Relaxed structures: Si

In pure Si, a fraction x of the Si atoms was replaced by C. Every composition used one cell of 12 atoms, and the atoms and the lattice relaxed.

Si (P43212), relaxed in LDA (Quantum ESPRESSO):
{"group": "P4_32_12", "cell": {"a": 5.607, "c": 6.686}, "sites": [["Si", "4a", 0.0825, 0.0825, 0], ["Si", "8b", 0.1294, 0.6667, 0.9973]]}

Si (P43212), relaxed in SCAN (VASP):
{"group": "P4_32_12", "cell": {"a": 5.649, "c": 6.819}, "sites": [["Si", "4a", 0.0794, 0.0794, 0], ["Si", "8b", 0.1267, 0.6652, 0.9868]]}

Si2C (C2221), relaxed in r2SCAN (VASP):
{"group": "C222_1", "cell": {"a": 7.113, "b": 7.28, "c": 5.714}, "sites": [["C", "8c", 0.2298, 0.1232, 0.2759], ["Si", "4a", 0.1052, 0.5, 0], ["Si", "4b", 0, 0.021, 0.75], ["Si", "8c", 0.1242, 0.2683, 0.5235]]}

Si5C7 (P1), relaxed in PBE (VASP):
12
Lattice="4.6224 -0.0036 0.0205 -0.0035 4.692 -0.0104 0.0262 -0.0118 5.1706" pbc="T T T"
C 2.869 0.461 0.18
C 0.581 1.964 0.994
Si 2.424 2.135 1.206
C 2.753 4.083 1.441
Si 4.466 4.147 2.538
Si 4.163 1.654 2.574
C 1.808 4.202 2.743
Si 2.116 2.594 3.85
C 4.06 2.915 3.949
C 1.889 0.564 4.043
C 0.512 3.023 5.035
Si 0.243 0.311 5.117

Si5C7 (P1), relaxed in LDA (Quantum ESPRESSO):
12
Lattice="4.565 -0.0022 0.022 -0.0021 4.6284 -0.0158 0.0278 -0.0177 5.0924" pbc="T T T"
C 2.826 0.454 0.172
C 0.572 1.943 0.992
Si 2.401 2.106 1.188
C 2.72 4.032 1.406
Si 4.421 4.062 2.471
Si 4.11 1.609 2.556
C 1.792 4.15 2.693
Si 2.09 2.56 3.79
C 4.01 2.877 3.899
C 1.871 0.553 3.974
Si 0.237 0.311 5.029
C 0.508 2.984 4.968

Si5C7 (P1), relaxed in SCAN (VASP):
12
Lattice="4.5941 -0.0041 0.0201 -0.004 4.6573 -0.0073 0.0256 -0.0082 5.1636" pbc="T T T"
C 2.86 0.471 0.177
C 0.58 1.937 0.998
Si 2.406 2.118 1.205
C 2.745 4.043 1.441
Si 4.434 4.13 2.549
Si 4.129 1.651 2.563
C 1.785 4.158 2.739
Si 2.103 2.581 3.851
C 4.032 2.893 3.938
C 1.866 0.574 4.039
C 0.52 3.005 5.029
Si 0.245 0.306 5.112

SiC3 (C2), relaxed in r2SCAN (VASP):
{"group": "C2", "cell": {"a": 6.098, "b": 6.121, "c": 4.939, "beta": 93.08}, "sites": [["C", "2a", 0, 0.9395, 0], ["C", "4c", 0.1302, 0.2581, 0.2699], ["C", "4c", 0.1313, 0.7497, 0.2091], ["C", "4c", 0.2203, 0.1241, 0.0269], ["C", "4c", 0.2374, 0.8685, 0.4781], ["Si", "2b", 0, 0.0576, 0.5], ["Si", "4c", 0.0543, 0.501, 0.7491]]}

SiC3 (C2), relaxed in PBE (VASP):
{"group": "C2", "cell": {"a": 6.126, "b": 6.135, "c": 4.94, "beta": 93.15}, "sites": [["C", "2a", 0, 0.941, 0], ["C", "4c", 0.1315, 0.2581, 0.2699], ["C", "4c", 0.1327, 0.7502, 0.2082], ["C", "4c", 0.2189, 0.1252, 0.0262], ["C", "4c", 0.2371, 0.8664, 0.4779], ["Si", "2b", 0, 0.0567, 0.5], ["Si", "4c", 0.0545, 0.5014, 0.7496]]}

C (P43212), relaxed in SCAN (VASP):
{"group": "P4_32_12", "cell": {"a": 3.786, "c": 4.661}, "sites": [["C", "4a", 0.0758, 0.0758, 0], ["C", "8b", 0.1212, 0.6668, 0.9665]]}

C (P43212), relaxed in LDA (CP2K):
{"group": "P4_32_12", "cell": {"a": 3.763, "c": 4.628}, "sites": [["C", "4a", 0.0755, 0.0755, 0], ["C", "8b", 0.1205, 0.6664, 0.967]]}
